Relaxed structures: Sc6GaN7

Biaxial strain was applied to Sc6GaN7 in the (100) plane. Positive strain is tensile. Indices refer to the conventional cell of the ordered crystal (Immm). On the cubic axes of the simpler crystal in which Sc and Ga aren't told apart, (100) is of the type {110}. The atoms and the rest of the lattice relaxed, so that the only stress is the imposed one.

Sc6GaN7 (Immm), -1% biaxial strain in the (100) plane, relaxed in PBEsol (VASP):
{"group": "Immm", "cell": {"a": 3.158, "b": 4.422, "c": 21.668}, "sites": [["Ga", "2a", 0, 0, 0], ["N", "2d", 0, 0.5, 0], ["N", "4j", 0, 0.5, 0.1419], ["N", "4j", 0, 0.5, 0.2865], ["N", "4j", 0, 0.5, 0.4313], ["Sc", "4i", 0, 0, 0.141], ["Sc", "4i", 0, 0, 0.286], ["Sc", "4i", 0, 0, 0.4304]]}

Sc6GaN7 (Immm), -0.5% biaxial strain in the (100) plane, relaxed in PBEsol (VASP):
{"group": "Immm", "cell": {"a": 3.15, "b": 4.444, "c": 21.777}, "sites": [["Ga", "2a", 0, 0, 0], ["N", "2d", 0, 0.5, 0], ["N", "4j", 0, 0.5, 0.1419], ["N", "4j", 0, 0.5, 0.2865], ["N", "4j", 0, 0.5, 0.4314], ["Sc", "4i", 0, 0, 0.141], ["Sc", "4i", 0, 0, 0.2861], ["Sc", "4i", 0, 0, 0.4304]]}

Sc6GaN7 (Immm), +0.5% biaxial strain in the (100) plane, relaxed in PBEsol (VASP):
{"group": "Immm", "cell": {"a": 3.135, "b": 4.489, "c": 21.996}, "sites": [["Ga", "2a", 0, 0, 0], ["N", "2d", 0, 0.5, 0], ["N", "4j", 0, 0.5, 0.142], ["N", "4j", 0, 0.5, 0.2866], ["N", "4j", 0, 0.5, 0.4315], ["Sc", "4i", 0, 0, 0.1411], ["Sc", "4i", 0, 0, 0.2861], ["Sc", "4i", 0, 0, 0.4305]]}

Sc6GaN7 (Immm), +1% biaxial strain in the (100) plane, relaxed in PBEsol (VASP):
{"group": "Immm", "cell": {"a": 3.128, "b": 4.511, "c": 22.106}, "sites": [["Ga", "2a", 0, 0, 0], ["N", "2d", 0, 0.5, 0], ["N", "4j", 0, 0.5, 0.142], ["N", "4j", 0, 0.5, 0.2866], ["N", "4j", 0, 0.5, 0.4315], ["Sc", "4i", 0, 0, 0.1412], ["Sc", "4i", 0, 0, 0.2861], ["Sc", "4i", 0, 0, 0.4306]]}

Sc6GaN7 (Immm), +1% biaxial strain in the (100) plane, other dimensions held, relaxed in PBEsol (VASP):
{"group": "Immm", "cell": {"a": 3.142, "b": 4.511, "c": 22.106}, "sites": [["Ga", "2a", 0, 0, 0], ["N", "2d", 0, 0.5, 0], ["N", "4j", 0, 0.5, 0.142], ["N", "4j", 0, 0.5, 0.2866], ["N", "4j", 0, 0.5, 0.4314], ["Sc", "4i", 0, 0, 0.1412], ["Sc", "4i", 0, 0, 0.2861], ["Sc", "4i", 0, 0, 0.4305]]}
